Relaxed structures: Al4C3

Biaxial strain was applied to Al4C3 in the (0001) plane. Positive strain is tensile. The atoms and the rest of the lattice relaxed, so that the only stress is the imposed one.

Al4C3 (R-3m), relaxed in PBE+D3(BJ) (CP2K):
{"group": "R-3m", "cell": {"a": 3.317, "c": 24.823}, "sites": [["Al", "6c", 0, 0, 0.1299], ["Al", "6c", 0, 0, 0.2935], ["C", "3a", 0, 0, 0], ["C", "6c", 0, 0, 0.2167]]}

Al4C3 (R-3m), -0.5% biaxial strain in the (0001) plane, relaxed in PBEsol (Quantum ESPRESSO):
{"group": "R-3m", "cell": {"a": 3.321, "c": 25.02}, "sites": [["Al", "6c", 0, 0, 0.1299], ["Al", "6c", 0, 0, 0.2935], ["C", "3a", 0, 0, 0], ["C", "6c", 0, 0, 0.2168]]}

Al4C3 (R-3m), -0.5% biaxial strain in the (0001) plane, relaxed in PBE (VASP):
{"group": "R-3m", "cell": {"a": 3.337, "c": 25.157}, "sites": [["Al", "6c", 0, 0, 0.1299], ["Al", "6c", 0, 0, 0.2935], ["C", "3a", 0, 0, 0], ["C", "6c", 0, 0, 0.2169]]}

Al4C3 (R-3m), +0.5% biaxial strain in the (0001) plane, relaxed in PBEsol (Quantum ESPRESSO):
{"group": "R-3m", "cell": {"a": 3.354, "c": 24.946}, "sites": [["Al", "6c", 0, 0, 0.1299], ["Al", "6c", 0, 0, 0.2935], ["C", "3a", 0, 0, 0], ["C", "6c", 0, 0, 0.2166]]}

Al4C3 (R-3m), +0.5% biaxial strain in the (0001) plane, relaxed in PBE (VASP):
{"group": "R-3m", "cell": {"a": 3.371, "c": 25.084}, "sites": [["Al", "6c", 0, 0, 0.1299], ["Al", "6c", 0, 0, 0.2935], ["C", "3a", 0, 0, 0], ["C", "6c", 0, 0, 0.2166]]}

Al4C3 (R-3m), +1% biaxial strain in the (0001) plane, relaxed in PBEsol (Quantum ESPRESSO):
{"group": "R-3m", "cell": {"a": 3.371, "c": 24.91}, "sites": [["Al", "6c", 0, 0, 0.1299], ["Al", "6c", 0, 0, 0.2935], ["C", "3a", 0, 0, 0], ["C", "6c", 0, 0, 0.2165]]}

Al4C3 (R-3m), +1% biaxial strain in the (0001) plane, relaxed in PBE (VASP):
{"group": "R-3m", "cell": {"a": 3.387, "c": 25.047}, "sites": [["Al", "6c", 0, 0, 0.1299], ["Al", "6c", 0, 0, 0.2935], ["C", "3a", 0, 0, 0], ["C", "6c", 0, 0, 0.2165]]}

Al4C3 (R-3m), +1% biaxial strain in the (0001) plane, relaxed in PBE+D3(BJ) (CP2K):
{"group": "R-3m", "cell": {"a": 3.35, "c": 24.758}, "sites": [["Al", "6c", 0, 0, 0.1299], ["Al", "6c", 0, 0, 0.2935], ["C", "3a", 0, 0, 0], ["C", "6c", 0, 0, 0.2165]]}

Al4C3 (R-3m), +1% biaxial strain in the (0001) plane, other dimensions held, relaxed in PBEsol (Quantum ESPRESSO):
{"group": "R-3m", "cell": {"a": 3.371, "c": 24.983}, "sites": [["Al", "6c", 0, 0, 0.1299], ["Al", "6c", 0, 0, 0.2935], ["C", "3a", 0, 0, 0], ["C", "6c", 0, 0, 0.2165]]}

Al4C3 (R-3m), +1% biaxial strain in the (0001) plane, other dimensions held, relaxed in PBE (VASP):
{"group": "R-3m", "cell": {"a": 3.387, "c": 25.12}, "sites": [["Al", "6c", 0, 0, 0.1299], ["Al", "6c", 0, 0, 0.2935], ["C", "3a", 0, 0, 0], ["C", "6c", 0, 0, 0.2166]]}
